Relaxed structures: Ag2HgSnS3Se

In Ag2HgSnS3Se, one S atom in 12 (site 1 of 2) was replaced by O, P or Cl. All runs used one cell of 32 atoms, in which the atoms and the lattice relaxed.

Ag2HgSnS3Se (Cm), relaxed in HSE03:
{"group": "Cm", "cell": {"a": 8.295, "b": 8.19, "c": 7.336, "beta": 124.18}, "sites": [["Ag", "4b", 0.4989, 0.2663, 0.0006], ["Hg", "2a", 0.008, 0.5, 0.514], ["S", "2a", 0.1306, 0, 0.2798], ["S", "4b", 0.1275, 0.2374, 0.7545], ["Se", "2a", 0.1423, 0.5, 0.2591], ["Sn", "2a", 0.0125, 0, 0.5155]]}

Ag2HgSnS3Se (Cm), relaxed in HSE06:
{"group": "Cm", "cell": {"a": 8.283, "b": 8.179, "c": 7.333, "beta": 124.13}, "sites": [["Ag", "4b", 0.4989, 0.2664, 0.0006], ["Hg", "2a", 0.0081, 0.5, 0.514], ["S", "2a", 0.1309, 0, 0.2802], ["S", "4b", 0.1272, 0.2374, 0.7541], ["Se", "2a", 0.1425, 0.5, 0.2595], ["Sn", "2a", 0.0125, 0, 0.5154]]}

O substituting for S (site 1 of 2) in Ag2HgSnS3Se (Cm), 1 in 12, relaxed in r2SCAN:
32
Lattice="8.171 0 -0.0153 -4.0583 8.1065 6.0013 -4.0583 -8.1065 6.0013" pbc="T T T"
Se 4.261 0 1.414
O -0.199 0 1.96
Hg 2.077 0 2.935
Sn -1.874 0 3.01
Hg -1.974 -4.081 3.128
Sn 2.108 -4.081 3.064
Hg -1.974 4.081 3.128
Sn 2.108 4.081 3.064
S 2.004 -2.089 4.452
S -2.037 -1.907 4.516
S -2.037 1.907 4.516
S 2.004 2.089 4.452
S -2.123 -6.206 4.595
S 2.154 -5.978 4.585
S 2.154 5.978 4.585
S -2.123 6.206 4.595
Ag 0.007 -5.897 5.883
Ag 4.033 -1.883 5.948
Ag 4.033 1.883 5.948
Ag 0.007 5.897 5.883
Ag -0.013 -2.224 5.983
Ag -0.013 2.224 5.983
Ag -4.025 -6.538 6.263
Ag -4.025 6.538 6.263
Se -3.953 -4.104 7.481
Se 0.14 0 7.468
Se -3.953 4.104 7.481
S -0.003 -4.083 7.643
S -0.003 4.083 7.643
S -4.101 0 7.671
Sn -6.062 0 9.085
Hg -1.943 0 9.113

O substituting for S (site 1 of 2) in Ag2HgSnS3Se (Cm), 1 in 12, relaxed in PBEsol:
32
Lattice="8.1401 0 -0.0097 -4.0391 8.0566 5.8736 -4.0391 -8.0566 5.8736" pbc="T T T"
Se 4.215 0 1.376
O -0.169 0 1.874
Sn -1.857 0 2.938
Hg 2.043 0 2.891
Sn 2.103 -4.063 3.007
Sn 2.103 4.063 3.007
Hg -1.978 -4.067 3.069
Hg -1.978 4.067 3.069
S 2.021 -2.066 4.406
S 2.021 2.066 4.406
S -2.103 -6.157 4.54
S 2.133 -5.977 4.527
S -2.01 -1.915 4.455
S -2.01 1.915 4.455
S 2.133 5.977 4.527
S -2.103 6.157 4.54
Ag 0.008 -5.878 5.777
Ag 4.051 -1.913 5.824
Ag 4.051 1.913 5.824
Ag 0.008 5.878 5.777
Ag 0.009 -2.191 5.853
Ag 0.009 2.191 5.853
Ag -4.044 -6.463 6.09
Ag -4.044 6.463 6.09
Se -3.951 -4.094 7.301
Se 0.127 0 7.289
Se -3.951 4.094 7.301
S -4.069 0 7.44
S 0.02 -4.051 7.451
S 0.02 4.051 7.451
Sn -6.023 0 8.887
Hg -1.965 0 8.897

O substituting for S (site 1 of 2) in Ag2HgSnS3Se (Cm), 1 in 12, relaxed in HSE03:
32
Lattice="8.1894 0 -0.0056 -4.0602 8.1449 6.0362 -4.0602 -8.1449 6.0362" pbc="T T T"
Se 4.26 0 1.487
O -0.192 0 1.935
Sn -1.845 0 3.003
Hg 2.048 0 2.998
Hg -2.026 -4.105 3.144
Sn 2.111 -4.104 3.088
Hg -2.026 4.105 3.144
Sn 2.111 4.104 3.088
S 2.044 -2.112 4.47
S -1.997 -1.913 4.5
S -1.997 1.913 4.5
S 2.044 2.112 4.47
S 2.141 -6.011 4.583
S 2.141 6.011 4.583
Ag 0.022 -5.966 5.977
Ag 0.02 -2.179 6.025
Ag 4.104 -1.907 5.98
Ag 4.104 1.907 5.98
Ag 0.02 2.179 6.025
Ag 0.022 5.966 5.977
Ag -4.045 -6.459 6.287
Ag -4.045 6.459 6.287
Se -3.964 -4.093 7.569
Se 0.137 0 7.566
Se -3.964 4.093 7.569
S -0.013 -4.078 7.693
S -4.125 0 7.711
S -0.013 4.078 7.693
Sn -6.068 0 9.148
Hg -1.99 0 9.157
S -6.158 -1.907 10.639
S -6.158 1.907 10.639

O substituting for S (site 1 of 2) in Ag2HgSnS3Se (Cm), 1 in 12, relaxed in HSE06:
32
Lattice="8.1774 0 -0.006 -4.0546 8.1344 6.0372 -4.0546 -8.1344 6.0372" pbc="T T T"
Se 4.255 0 1.488
O -0.191 0 1.937
Sn -1.843 0 3.004
Hg 2.048 0 2.998
Hg -2.023 -4.1 3.144
Sn 2.107 -4.099 3.088
Hg -2.023 4.1 3.144
Sn 2.107 4.099 3.088
S 2.041 -2.109 4.467
S -1.995 -1.91 4.498
S -1.995 1.91 4.498
S 2.041 2.109 4.467
S 2.138 -6.003 4.582
S 2.138 6.003 4.582
Ag 0.022 -5.957 5.978
Ag 0.019 -2.176 6.025
Ag 4.097 -1.902 5.98
Ag 4.097 1.902 5.98
Ag 0.019 2.176 6.025
Ag 0.022 5.957 5.978
Ag -4.038 -6.45 6.29
Ag -4.038 6.45 6.29
Se -3.959 -4.086 7.572
Se 0.136 0 7.57
Se -3.959 4.086 7.572
S -0.014 -4.072 7.696
S -4.119 0 7.716
S -0.014 4.072 7.696
Sn -6.06 0 9.149
Hg -1.987 0 9.16
S -6.15 -1.905 10.638
S -6.15 1.905 10.638

P substituting for S (site 1 of 2) in Ag2HgSnS3Se (Cm), 1 in 12, spin-polarized, relaxed in r2SCAN:
32
Lattice="8.3224 0 -0.005 -4.1259 8.09 6.0531 -4.1259 -8.09 6.0531" pbc="T T T"
P -0.071 0 1.579
Se 4.203 0 1.642
Hg -2.095 -3.994 3.123
Sn 2.148 -3.995 3.121
Sn -2.04 0 3.108
Hg 1.87 0 3.056
Hg -2.095 3.994 3.123
Sn 2.148 3.995 3.121
S 2.089 -5.955 4.563
S 2.171 -2.105 4.63
S -2.071 -1.917 4.634
S -2.071 1.917 4.634
S 2.171 2.105 4.63
S 2.089 5.955 4.563
Ag 4.185 -6.307 5.995
Ag 0.043 -2.188 5.981
Ag 0.043 2.188 5.981
Ag 4.185 6.307 5.995
Ag 0.042 -5.991 6.076
Ag -4.12 -1.929 6.139
Ag -4.12 1.929 6.139
Ag 0.042 5.991 6.076
Se -4.022 -4.163 7.609
Se 0.198 0 7.566
Se -4.022 4.163 7.609
S -0.036 -4.039 7.719
S -0.036 4.039 7.719
S -4.147 0 7.756
Hg -1.925 0 9.144
Sn -6.128 0 9.158
S -6.147 -1.94 10.623
S -6.147 1.94 10.623

P substituting for S (site 1 of 2) in Ag2HgSnS3Se (Cm), 1 in 12, spin-polarized, relaxed in PBEsol (doubtful):
32
Lattice="8.2717 0 0.0001 -4.0972 8.0548 5.9191 -4.0972 -8.0548 5.9191" pbc="T T T"
P -0.03 0 1.472
Se 4.163 0 1.585
Sn -1.986 0 3.003
Hg 1.856 0 3.004
Hg -2.081 -3.977 3.06
Sn 2.138 -3.988 3.052
Hg -2.081 3.977 3.06
Sn 2.138 3.988 3.052
S -1.999 -6.101 4.51
S 2.086 -5.945 4.519
S 2.086 5.945 4.519
S -1.999 6.101 4.51
S 2.15 -2.079 4.562
S -2.052 -1.92 4.555
S -2.052 1.92 4.555
S 2.15 2.079 4.562
Ag 4.173 -6.216 5.867
Ag 0.042 -5.97 5.95
Ag 0.038 -2.159 5.855
Ag 0.038 2.159 5.855
Ag 0.042 5.97 5.95
Ag 4.173 6.216 5.867
Ag -4.092 -1.904 5.982
Ag -4.092 1.904 5.982
Se -4.014 -4.099 7.407
Se 0.16 0 7.381
Se -4.014 4.099 7.407
S -0.006 -4.019 7.511
S -0.006 4.019 7.511
S -4.107 0 7.552
Sn -6.101 0 8.962
Hg -1.941 0 8.976

P substituting for S (site 1 of 2) in Ag2HgSnS3Se (Cm), 1 in 12, spin-polarized, relaxed in HSE03:
32
Lattice="8.3288 0 -0.0077 -4.1311 8.1079 6.1007 -4.1311 -8.1079 6.1007" pbc="T T T"
P -0.053 0 1.626
Se 4.227 0 1.667
Hg -2.116 -4.006 3.149
Sn 2.145 -4.005 3.144
Sn -2.033 0 3.146
Hg 1.921 0 3.093
Hg -2.116 4.006 3.149
Sn 2.145 4.005 3.144
S 2.096 -5.97 4.569
S 2.166 -2.118 4.645
S -2.065 -1.924 4.649
S -2.065 1.924 4.649
S 2.166 2.118 4.645
S 2.096 5.97 4.569
Ag 4.199 -6.324 6.038
Ag 4.199 6.324 6.038
Ag 0.049 -6.019 6.118
Ag 0.049 -2.166 6.055
Ag 0.049 2.166 6.055
Ag 0.049 6.019 6.118
Ag -4.118 -1.978 6.183
Ag -4.118 1.978 6.183
Se -4.034 -4.195 7.7
Se 0.169 0 7.663
Se -4.034 4.195 7.7
S -0.05 -4.058 7.791
S -4.18 0 7.796
S -0.05 4.058 7.791
Sn -6.141 0 9.218
Hg -1.994 0 9.202
S -6.152 -1.938 10.676
S -6.152 1.938 10.676

P substituting for S (site 1 of 2) in Ag2HgSnS3Se (Cm), 1 in 12, spin-polarized, relaxed in HSE06:
32
Lattice="8.317 0 -0.0081 -4.1255 8.0945 6.1029 -4.1255 -8.0945 6.1029" pbc="T T T"
P -0.053 0 1.637
Se 4.22 0 1.67
Hg -2.113 -4 3.148
Sn 2.141 -3.998 3.144
Hg 1.92 0 3.101
Hg -2.113 4 3.148
Sn 2.141 3.998 3.144
Sn -2.035 0 3.151
S 2.091 -5.961 4.566
S 2.165 -2.115 4.646
S -2.063 -1.923 4.649
S -2.063 1.923 4.649
S 2.165 2.115 4.646
S 2.091 5.961 4.566
Ag 4.193 -6.326 6.033
Ag 4.193 6.326 6.033
Ag 0.048 -6.009 6.12
Ag 0.05 -2.163 6.057
Ag 0.05 2.163 6.057
Ag 0.048 6.009 6.12
Ag -4.11 -1.982 6.19
Ag -4.11 1.982 6.19
Se -4.028 -4.198 7.705
Se 0.168 0 7.667
Se -4.028 4.198 7.705
S -0.051 -4.051 7.796
S -4.176 0 7.798
S -0.051 4.051 7.796
Sn -6.132 0 9.219
Hg -1.994 0 9.202
S -6.144 -1.935 10.675
S -6.144 1.935 10.675

Cl substituting for S (site 1 of 2) in Ag2HgSnS3Se (Cm), 1 in 12, relaxed in r2SCAN:
32
Lattice="8.4753 0 -0.0193 -4.212 8.2127 6.0092 -4.212 -8.2127 6.0092" pbc="T T T"
Se 4.361 0 1.538
Cl -0.182 0 1.779
Hg -2.109 -4.135 3.077
Sn 2.143 -4.091 3.062
Hg -2.109 4.135 3.077
Sn 2.143 4.091 3.062
Sn -2.174 0 3.226
Hg 2.534 0 3.444
S 2.072 -6.073 4.507
S 2.072 6.073 4.507
S 2.093 -2.187 4.62
S -2.125 -1.99 4.609
S -2.125 1.99 4.609
S 2.093 2.187 4.62
Ag 4.288 -6.017 5.592
Ag 4.288 6.017 5.592
Ag 0.06 -5.989 6.043
Ag -0.041 -2.201 6.022
Ag 4.234 -2.022 6.025
Ag 4.234 2.022 6.025
Ag -0.041 2.201 6.022
Ag 0.06 5.989 6.043
Se -4.134 -4.223 7.545
Se 0.152 0 7.536
Se -4.134 4.223 7.545
S -4.288 0 7.599
S -0.054 -4.103 7.699
S -0.054 4.103 7.699
Hg -2.088 0 8.984
Sn -6.243 0 9.058
S -6.195 -1.93 10.563
S -6.195 1.93 10.563

Cl substituting for S (site 1 of 2) in Ag2HgSnS3Se (Cm), 1 in 12, relaxed in PBEsol:
32
Lattice="8.403 0 -0.0155 -4.1737 8.1425 5.898 -4.1737 -8.1425 5.898" pbc="T T T"
Se 4.308 0 1.472
Cl -0.109 0 1.695
Hg -2.093 -4.085 3.033
Sn 2.137 -4.059 3.006
Hg -2.093 4.085 3.033
Sn 2.137 4.059 3.006
Sn -2.13 0 3.155
Hg 2.495 0 3.347
S -1.976 -6.207 4.502
S 2.063 -6.041 4.467
S 2.063 6.041 4.467
S -1.976 6.207 4.502
S 2.071 -2.145 4.569
S -2.107 -1.994 4.569
S -2.107 1.994 4.569
S 2.071 2.145 4.569
Ag 4.25 -5.979 5.516
Ag 4.25 5.979 5.516
Ag 0.051 -5.952 5.924
Ag -0.035 -2.176 5.908
Ag 4.188 -1.99 5.896
Ag 4.188 1.99 5.896
Ag -0.035 2.176 5.908
Ag 0.051 5.952 5.924
Se -4.114 -4.161 7.38
S -4.225 0 7.429
Se 0.122 0 7.371
Se -4.114 4.161 7.38
S -0.019 -4.069 7.519
S -0.019 4.069 7.519
Hg -2.078 0 8.842
Sn -6.192 0 8.887
